Crystal record: NaLaAg2Zn2 (Cm)

The starting structure is that of SrZn2 (Imma), with Sr replaced by equal parts of Na and La and half of the Zn replaced by Ag in one ordered arrangement.

Method
PBEsol: plane-wave DFT (VASP), gave the structure
PET-OMAD-S: machine-learned potential, relaxed for itself

Computing times, on virtual CPUs of a shared server
Method | k-points | One run
PBEsol (VASP) | 9×9×7 | 3.3 min on 4 CPUs
PET-OMAD-S | n/a | under 1 s on 1 CPU
One run is the wall time to compute the 6-atom cell from scratch, at fixed geometry with those k-points, plus any analysis of its bands, orbitals and charges, which differs between methods.

The density of states is a broadened average over interpolated bands, and can be 20% or more from the value at the Fermi level itself.

Properties
Property | PBEsol | PET-OMAD-S
Formation energy (eV/atom) | −0.140 | −0.137
Volume per atom (Å³) | 21.32 | 21.43
Bulk modulus (GPa) | n/a | 53
Density of states at E_F (states/eV per atom) | 0.62 | n/a

It has no band gap in PBEsol.

Stability
At 0 K, PET-OMAD-S finds no imaginary vibration in a supercell of 48 atoms.

Structure
Monoclinic, Cm (No. 8), with a = 10.398 Å, b = 4.668 Å, c = 7.244 Å, β = 133.3°
Na 2a (0.9493, 0, 0.696)
Zn 2a (0.6605, 0, 0.105), 2a (0.3399, 0, 0.904)
Ag 2a (0.6689, 0, 0.733), 2a (0.3255, 0, 0.254)
La 2a (0.0560, 0, 0.307)